Tetragonal CaMg2Hg2 from first principles

This crystal was derived from CaMg2Au2 (I4/mmm) by replacing Au by Hg.

Our DFT code relaxed the cell in r2SCAN, with our DFT code's soft PAW datasets, plane waves to 500 eV, Gaussian smearing of 0.1 eV. A copy was also relaxed with the hybrid HSE06 (our DFT code), the machine-learned potential PET-MAD-S 1.6 and MS0 (VASP).

Computing times, on virtual CPUs of a shared Intel Xeon server
Method | k-points | One run
r2SCAN (our DFT code) | 9×9×9 | 94 s on 1 CPU
r2SCAN (VASP) | 9×9×9 | not given
MS0 (VASP) | 9×9×9 | not given
r2SCAN+rVV10 (VASP) | 9×9×9 | not given
HSE06 (our DFT code) | 7×7×7 | 2.3 min on 6 CPUs
PET-MAD-S 1.6 | n/a | under 1 s on 1 CPU
One run is the wall time to compute the 5-atom cell from scratch, at fixed geometry with those k-points, plus any analysis of its bands, orbitals and charges, which differs between methods.

A machine-learned potential finds that this structure, once disturbed, distorts and gains at least 9 meV per atom. HSE06 tends to make a metal's bands too wide and its moments too large, so a GGA is often nearer to measurement. MS0 is the first meta-GGA “made simple”. The density of states is a broadened average over interpolated bands, and can be 20% or more from the value at the Fermi level itself.

Formation energy (eV/atom): r2SCAN gives −0.361, HSE06 gives −0.351, PET-MAD-S 1.6 gives −0.375, MS0 gives −0.488
Volume per atom (Å³): r2SCAN gives 24.66, HSE06 gives 25.32, PET-MAD-S 1.6 gives 24.80, MS0 gives 24.57
Density of states at E_F (states/eV per atom): r2SCAN gives 0.49, HSE06 gives 0.48, MS0 gives 0.49
Highest phonon at Γ (cm⁻¹): r2SCAN gives 267, HSE06 gives 254, PET-MAD-S 1.6 gives 265

It has no band gap in r2SCAN. It has none in HSE06 either. Local-orbital LDA in the program SIESTA disagrees on the volume per atom, giving 22.71 Å³. r2SCAN+D4 in our DFT code has no result, as its dispersion term jumps near this geometry.

At 0 K, r2SCAN finds no imaginary vibration at the zone centre, though PBEsol in our DFT code finds almost no stiffness against one strain.

The crystal is tetragonal (I4/mmm). Its primitive cell in POSCAR format:
CaMg2Hg2
1.0
-4.3673 0 0
0 4.3673 0
2.1836 -2.1836 -6.465
Mg Ca Hg
2 1 2
Direct
0.75 0.25 0.5
0.25 0.75 0.5
0 0 0
0.6091 0.6091 0.2182
0.3909 0.3909 0.7818